Computed properties of La4PdPS2 (P2/m)

La4PdPS2 was derived from La4PtPS2 (P2/m) by replacing Pt by Pd.

How was it computed?
Structure relaxed by r2SCAN in our DFT code. Relaxed separately: the hybrid HSE06 (our DFT code), PBEsol (our DFT code) and the machine-learned potential PET-OMat-S.

Computing times, on virtual CPUs of a shared Intel Xeon server
Method | k-points | One run
r2SCAN (our DFT code) | 5×9×5 | 1.9 min on 1 CPU
r2SCAN (VASP) | 5×9×5 | not given
PBEsol (our DFT code) | 5×9×5 | 1.7 min on 1 CPU
r2SCAN+D3(BJ) (our DFT code) | 5×9×5 | 1.7 min on 1 CPU
HSE06 (our DFT code) | 4×7×4 | 93 s on 4 CPUs
PET-OMat-S | n/a | under 1 s on 1 CPU
One run is the wall time to compute the 8-atom cell from scratch, at fixed geometry with those k-points, plus any analysis of its bands, orbitals and charges, which differs between methods.

The formation energy's elemental references include orthorhombic P and the S8 molecule. HSE06 tends to make a metal's bands too wide and its moments too large, so a GGA is often nearer to measurement. The density of states is a broadened average over interpolated bands, and can be 20% or more from the value at the Fermi level itself.

Where are the atoms?
data_La4PdPS2
_symmetry_space_group_name_H-M 'P2/m'
_symmetry_Int_Tables_number 10
_cell_length_a 7.329
_cell_length_b 4.207
_cell_length_c 7.353
_cell_angle_alpha 90
_cell_angle_beta 108.74
_cell_angle_gamma 90
loop_
_atom_site_label
_atom_site_fract_x
_atom_site_fract_y
_atom_site_fract_z
P1 0 0.5 0.5
S1 0.5 0.5 0
S2 0.5 0 0.5
La1 0.2482 0 0.7454
La2 0.2532 0.5 0.2564
Pd1 0 0 0

What is known of its stability?
At 0 K, PET-OMat-S finds no imaginary vibration in a supercell of 16 atoms.

What does the calculation predict?
Method | Formation energy (eV/atom) | Volume per atom (Å³) | Bulk modulus (GPa) | Density of states at E_F (states/eV per atom)
r2SCAN | −1.845 | 26.84 | n/a | 0.58
HSE06 | −1.819 | 26.59 | n/a | 0.40
PBEsol | −1.641 | 25.68 | n/a | 0.56
PET-OMat-S | −1.639 | 26.76 | 72 | n/a

It has no band gap in r2SCAN, and the states at the Fermi level are mainly La d. It has none in HSE06 either. GAM in the program VASP disagrees on the density of states at E_F, giving 0.91 states/eV per atom.